Relaxed structures: V2B3

In V2B3, a fraction x of the B atoms was replaced by Al. Every composition used one cell of 10 atoms with 6 of these sites, and the atoms and the lattice relaxed.

V2B3 (Cmcm), relaxed in r2SCAN (VASP):
{"group": "Cmcm", "cell": {"a": 3.025, "b": 18.35, "c": 2.972}, "sites": [["B", "4c", 0, 0.331, 0.25], ["B", "4c", 0, 0.3823, 0.75], ["B", "4c", 0, 0.4764, 0.75], ["V", "4c", 0, 0.0706, 0.75], ["V", "4c", 0, 0.2051, 0.25]]}

V2B3 (Cmcm), relaxed in PBEsol (GPAW):
{"group": "Cmcm", "cell": {"a": 3.011, "b": 18.328, "c": 2.968}, "sites": [["B", "4c", 0, 0.331, 0.25], ["B", "4c", 0, 0.3822, 0.75], ["B", "4c", 0, 0.4764, 0.75], ["V", "4c", 0, 0.0707, 0.75], ["V", "4c", 0, 0.2051, 0.25]]}

V4AlB5 (Amm2), relaxed in PBEsol (GPAW):
{"group": "Amm2", "cell": {"a": 2.952, "b": 3.002, "c": 21.281}, "sites": [["Al", "2b", 0.5, 0, 0.6183], ["B", "2a", 0, 0, 0.3813], ["B", "2a", 0, 0, 0.4628], ["B", "2a", 0, 0, 0.7039], ["B", "2b", 0.5, 0, 0.3361], ["B", "2b", 0.5, 0, 0.5055], ["V", "2a", 0, 0, 0.0376], ["V", "2a", 0, 0, 0.8061], ["V", "2b", 0.5, 0, 0.2265], ["V", "2b", 0.5, 0, 0.9221]]}

V2Al2B (Amm2), unstable to distortion according to a learned potential, relaxed in PBEsol (GPAW):
{"group": "Amm2", "cell": {"a": 2.997, "b": 3.042, "c": 28.93}, "sites": [["Al", "2a", 0, 0, 0.3349], ["Al", "2a", 0, 0, 0.6063], ["Al", "2b", 0.5, 0, 0.4699], ["Al", "2b", 0.5, 0, 0.6863], ["B", "2a", 0, 0, 0.5314], ["B", "2b", 0.5, 0, 0.3942], ["V", "2a", 0, 0, 0.2411], ["V", "2a", 0, 0, 0.9075], ["V", "2b", 0.5, 0, 0.0462], ["V", "2b", 0.5, 0, 0.7822]]}

V2Al3 (Cmcm), unstable to distortion according to a learned potential, relaxed in PBEsol (GPAW):
{"group": "Cmcm", "cell": {"a": 2.66, "b": 25.233, "c": 4.275}, "sites": [["Al", "4c", 0, 0.322, 0.75], ["Al", "4c", 0, 0.3759, 0.25], ["Al", "4c", 0, 0.4748, 0.25], ["V", "4c", 0, 0.0761, 0.25], ["V", "4c", 0, 0.2213, 0.75]]}
